Trigonal Ca2MgAl6C6 from first principles

Ca2MgAl6C6 was built from MgAl2C2 (P-3m1) by replacing 66.7% of the Mg by Ca in an ordered pattern.

How was it computed?
Structure relaxed by r2SCAN in the program VASP. Also run on that structure: the hybrid HSE06 (VASP).

Computing times, on virtual CPUs of a shared Intel Xeon server
Method | k-points | One run
r2SCAN (VASP) | 4×5×5 | 3.2 min on 1 CPU
HSE06 (VASP) | 3×3×3 | 6.4 min on 2 CPUs
One run is the wall time to compute the 15-atom cell from scratch, at fixed geometry with those k-points, plus any analysis of its bands, orbitals and charges, which differs between methods.

The formation energy's elemental references include diamond-cubic C. For the thermal conductivity, force constants were fitted to randomly displaced supercells, with k-meshes of their own, for the phonons' Boltzmann equation with three-phonon, four-phonon and isotope scattering. The crystal is perfect, ordered and at its 0 K volume, and conduction and scattering by electrons are left out. With r2SCAN or PBEsol, half of about 90 measured crystals came within a fifth and nine in ten within a factor of 2, not counting the softest and most anharmonic, for which no value is given. Heat that tunnels between modes is added, by Wigner's formula. Where no program gave Born charges under r2SCAN, PBEsol's were used, which in eleven tests changed a value by up to 4%. Where vibrations are sensitive to thermal motion, as here, PBEsol has typically come out a sixth too low. A random alloy can conduct several times less than an ordered one, and tens of times less if its masses differ widely. A learned potential lacks long-range dipole forces, and is typically 10 to 25% from DFT.

What does the calculation predict?
Method | Band gap (eV) | Formation energy (eV/atom) | Volume per atom (Å³) | Mean lattice thermal conductivity at 300 K (W/(m K))
r2SCAN | 1.55 | −0.341 | 12.51 | 12.1
HSE06 | 2.03 | n/a | n/a | n/a

In r2SCAN the gap is indirect; the valence edge is mainly C p. PBEsol in the program VASP disagrees on the formation energy, giving −0.189 eV/atom. The machine-learned potential PET-MAD-S 1.6 disagrees on the mean lattice thermal conductivity at 300 K, giving 9.0 W/(m K).

What is known of its stability?
At 0 K, r2SCAN finds no imaginary vibration at the zone centre. Its r2SCAN energy of mixing from MgAl2C2 and CaAl2C2 in the P-3m1 structure is +17 meV/atom.

Where are the atoms?
The crystal is trigonal (P-31m). Its primitive cell in extended XYZ format, in Å:
15
Lattice="0 0 6.1329 0 5.9445 0 -5.1481 -2.9723 0" pbc="T T T"
C -5.142 -0.987 4.382
C -3.432 1.975 4.382
C -1.722 -0.987 4.382
C -3.432 -1.975 1.751
C -1.722 0.987 1.751
C -5.142 0.987 1.751
Ca 0 0 0
Ca -1.716 2.972 0
Mg -3.432 0 0
Al -5.135 -0.983 2.217
Al -3.432 1.967 2.217
Al -1.729 -0.983 2.217
Al -3.432 -1.967 3.916
Al -1.729 0.983 3.916
Al -5.135 0.983 3.916